Relaxed structures: Ru3RhPt2

In Ru3RhPt2, every Ru atom was replaced by Fe, Ni, Mo or Ir. Each began in the structure of Ru3RhPt2, and the atoms and the lattice relaxed within its symmetry.

Ru3RhPt2 (P3m1), relaxed in PBEsol (our DFT code):
{"group": "P3m1", "cell": {"a": 2.705, "c": 13.224}, "sites": [["Pt", "1a", 0, 0, 0.5927], ["Pt", "1c", "2/3", "1/3", 0.4109], ["Rh", "1a", 0, 0, 0.2375], ["Ru", "1a", 0, 0, 0.9191], ["Ru", "1c", "2/3", "1/3", 0.0769], ["Ru", "1c", "2/3", "1/3", 0.7629]]}

Ru3RhPt2 (P3m1), relaxed in HSE06 (our DFT code):
{"group": "P3m1", "cell": {"a": 2.701, "c": 13.247}, "sites": [["Pt", "1a", 0, 0, 0.5941], ["Pt", "1c", "2/3", "1/3", 0.411], ["Rh", "1a", 0, 0, 0.2355], ["Ru", "1a", 0, 0, 0.9192], ["Ru", "1c", "2/3", "1/3", 0.0751], ["Ru", "1c", "2/3", "1/3", 0.7651]]}

Ru3RhPt2 (P3m1), relaxed in HISS (our DFT code):
{"group": "P3m1", "cell": {"a": 2.689, "c": 13.213}, "sites": [["Pt", "1a", 0, 0, 0.5948], ["Pt", "1c", "2/3", "1/3", 0.4113], ["Rh", "1a", 0, 0, 0.2347], ["Ru", "1a", 0, 0, 0.9191], ["Ru", "1c", "2/3", "1/3", 0.0745], ["Ru", "1c", "2/3", "1/3", 0.7655]]}

Ru3RhPt2 (P3m1), relaxed in LDA (SIESTA):
{"group": "P3m1", "cell": {"a": 2.698, "c": 13.134}, "sites": [["Pt", "1a", 0, 0, 0.5919], ["Pt", "1c", "2/3", "1/3", 0.4113], ["Rh", "1a", 0, 0, 0.2385], ["Ru", "1a", 0, 0, 0.9189], ["Ru", "1c", "2/3", "1/3", 0.0775], ["Ru", "1c", "2/3", "1/3", 0.7618]]}

Fe3RhPt2 (P3m1), spin-polarized, relaxed in PBEsol (our DFT code):
{"group": "P3m1", "cell": {"a": 2.661, "c": 13.0}, "sites": [["Fe", "1a", 0, 0, 0.9198], ["Fe", "1c", "2/3", "1/3", 0.0764], ["Fe", "1c", "2/3", "1/3", 0.7625], ["Pt", "1a", 0, 0, 0.6], ["Pt", "1c", "2/3", "1/3", 0.4101], ["Rh", "1a", 0, 0, 0.2311]]}

Fe3RhPt2 (P3m1), spin-polarized, relaxed in HSE06 (our DFT code):
{"group": "P3m1", "cell": {"a": 2.725, "c": 13.114}, "sites": [["Fe", "1a", 0, 0, 0.9232], ["Fe", "1c", "2/3", "1/3", 0.0813], ["Fe", "1c", "2/3", "1/3", 0.7575], ["Pt", "1a", 0, 0, 0.5944], ["Pt", "1c", "2/3", "1/3", 0.409], ["Rh", "1a", 0, 0, 0.2345]]}

Fe3RhPt2 (P3m1), spin-polarized, relaxed in HISS (our DFT code):
{"group": "P3m1", "cell": {"a": 2.724, "c": 13.215}, "sites": [["Fe", "1a", 0, 0, 0.9221], ["Fe", "1c", "2/3", "1/3", 0.0827], ["Fe", "1c", "2/3", "1/3", 0.7556], ["Pt", "1a", 0, 0, 0.5933], ["Pt", "1c", "2/3", "1/3", 0.4093], ["Rh", "1a", 0, 0, 0.237]]}

Ni3RhPt2 (P3m1), spin-polarized, relaxed in PBEsol (our DFT code):
{"group": "P3m1", "cell": {"a": 2.651, "c": 12.654}, "sites": [["Ni", "1a", 0, 0, 0.9187], ["Ni", "1c", "2/3", "1/3", 0.0683], ["Ni", "1c", "2/3", "1/3", 0.7709], ["Pt", "1a", 0, 0, 0.6036], ["Pt", "1c", "2/3", "1/3", 0.4106], ["Rh", "1a", 0, 0, 0.228]]}

Ni3RhPt2 (P3m1), spin-polarized, relaxed in HSE06 (our DFT code):
{"group": "P3m1", "cell": {"a": 2.677, "c": 13.019}, "sites": [["Ni", "1a", 0, 0, 0.9204], ["Ni", "1c", "2/3", "1/3", 0.0756], ["Ni", "1c", "2/3", "1/3", 0.761], ["Pt", "1a", 0, 0, 0.6018], ["Pt", "1c", "2/3", "1/3", 0.4116], ["Rh", "1a", 0, 0, 0.2296]]}

Ni3RhPt2 (P3m1), spin-polarized, relaxed in HISS (our DFT code) (doubtful):
{"group": "P3m1", "cell": {"a": 2.697, "c": 12.958}, "sites": [["Ni", "1a", 0, 0, 0.9197], ["Ni", "1c", "2/3", "1/3", 0.0776], ["Ni", "1c", "2/3", "1/3", 0.7586], ["Pt", "1a", 0, 0, 0.5994], ["Pt", "1c", "2/3", "1/3", 0.4104], ["Rh", "1a", 0, 0, 0.2344]]}

Mo3RhPt2 (P3m1), unstable to distortion according to a learned potential, relaxed in PBEsol (our DFT code):
{"group": "P3m1", "cell": {"a": 2.741, "c": 13.855}, "sites": [["Mo", "1a", 0, 0, 0.9183], ["Mo", "1c", "2/3", "1/3", 0.0953], ["Mo", "1c", "2/3", "1/3", 0.7429], ["Pt", "1a", 0, 0, 0.5854], ["Pt", "1c", "2/3", "1/3", 0.4123], ["Rh", "1a", 0, 0, 0.2458]]}

Mo3RhPt2 (P3m1), unstable to distortion according to a learned potential, relaxed in HSE06 (our DFT code):
{"group": "P3m1", "cell": {"a": 2.739, "c": 13.972}, "sites": [["Mo", "1a", 0, 0, 0.9183], ["Mo", "1c", "2/3", "1/3", 0.0957], ["Mo", "1c", "2/3", "1/3", 0.7422], ["Pt", "1a", 0, 0, 0.587], ["Pt", "1c", "2/3", "1/3", 0.4128], ["Rh", "1a", 0, 0, 0.2441]]}

Mo3RhPt2 (P3m1), unstable to distortion according to a learned potential, relaxed in HISS (our DFT code):
{"group": "P3m1", "cell": {"a": 2.728, "c": 13.983}, "sites": [["Mo", "1a", 0, 0, 0.9183], ["Mo", "1c", "2/3", "1/3", 0.0953], ["Mo", "1c", "2/3", "1/3", 0.7422], ["Pt", "1a", 0, 0, 0.5874], ["Pt", "1c", "2/3", "1/3", 0.4132], ["Rh", "1a", 0, 0, 0.2436]]}

Ir3RhPt2 (P3m1), relaxed in PBEsol (our DFT code):
{"group": "P3m1", "cell": {"a": 2.723, "c": 13.432}, "sites": [["Ir", "1a", 0, 0, 0.9189], ["Ir", "1c", "2/3", "1/3", 0.0826], ["Ir", "1c", "2/3", "1/3", 0.7577], ["Pt", "1a", 0, 0, 0.5876], ["Pt", "1c", "2/3", "1/3", 0.4109], ["Rh", "1a", 0, 0, 0.2423]]}

Ir3RhPt2 (P3m1), relaxed in HSE06 (our DFT code):
{"group": "P3m1", "cell": {"a": 2.712, "c": 13.544}, "sites": [["Ir", "1a", 0, 0, 0.9187], ["Ir", "1c", "2/3", "1/3", 0.0825], ["Ir", "1c", "2/3", "1/3", 0.7599], ["Pt", "1a", 0, 0, 0.5893], ["Pt", "1c", "2/3", "1/3", 0.41], ["Rh", "1a", 0, 0, 0.2396]]}

Ir3RhPt2 (P3m1), relaxed in HISS (our DFT code):
{"group": "P3m1", "cell": {"a": 2.692, "c": 13.632}, "sites": [["Ir", "1a", 0, 0, 0.9167], ["Ir", "1c", "2/3", "1/3", 0.0846], ["Ir", "1c", "2/3", "1/3", 0.7604], ["Pt", "1a", 0, 0, 0.5898], ["Pt", "1c", "2/3", "1/3", 0.4102], ["Rh", "1a", 0, 0, 0.2384]]}

Ir3RhPt2 (P3m1), relaxed in LDA (SIESTA):
{"group": "P3m1", "cell": {"a": 2.712, "c": 13.361}, "sites": [["Ir", "1a", 0, 0, 0.919], ["Ir", "1c", "2/3", "1/3", 0.0829], ["Ir", "1c", "2/3", "1/3", 0.757], ["Pt", "1a", 0, 0, 0.587], ["Pt", "1c", "2/3", "1/3", 0.4112], ["Rh", "1a", 0, 0, 0.2429]]}

Fe3RhPt2 (P3m1), held on the lattice of Ru3RhPt2, spin-polarized, relaxed in r2SCAN (our DFT code):
{"group": "P3m1", "cell": {"a": 2.718, "c": 13.308}, "sites": [["Fe", "1a", 0, 0, 0.9215], ["Fe", "1c", "2/3", "1/3", 0.0771], ["Fe", "1c", "2/3", "1/3", 0.7609], ["Pt", "1a", 0, 0, 0.6003], ["Pt", "1c", "2/3", "1/3", 0.4099], ["Rh", "1a", 0, 0, 0.2303]]}

Fe3RhPt2 (P3m1), held on the lattice of Ru3RhPt2, spin-polarized, relaxed in PBEsol (our DFT code):
{"group": "P3m1", "cell": {"a": 2.705, "c": 13.224}, "sites": [["Fe", "1a", 0, 0, 0.9199], ["Fe", "1c", "2/3", "1/3", 0.0772], ["Fe", "1c", "2/3", "1/3", 0.7613], ["Pt", "1a", 0, 0, 0.6001], ["Pt", "1c", "2/3", "1/3", 0.4099], ["Rh", "1a", 0, 0, 0.2316]]}

Fe3RhPt2 (P3m1), held on the lattice of Ru3RhPt2, spin-polarized, relaxed in HSE06 (our DFT code):
{"group": "P3m1", "cell": {"a": 2.701, "c": 13.247}, "sites": [["Fe", "1a", 0, 0, 0.9231], ["Fe", "1c", "2/3", "1/3", 0.0809], ["Fe", "1c", "2/3", "1/3", 0.7583], ["Pt", "1a", 0, 0, 0.5952], ["Pt", "1c", "2/3", "1/3", 0.4088], ["Rh", "1a", 0, 0, 0.2336]]}
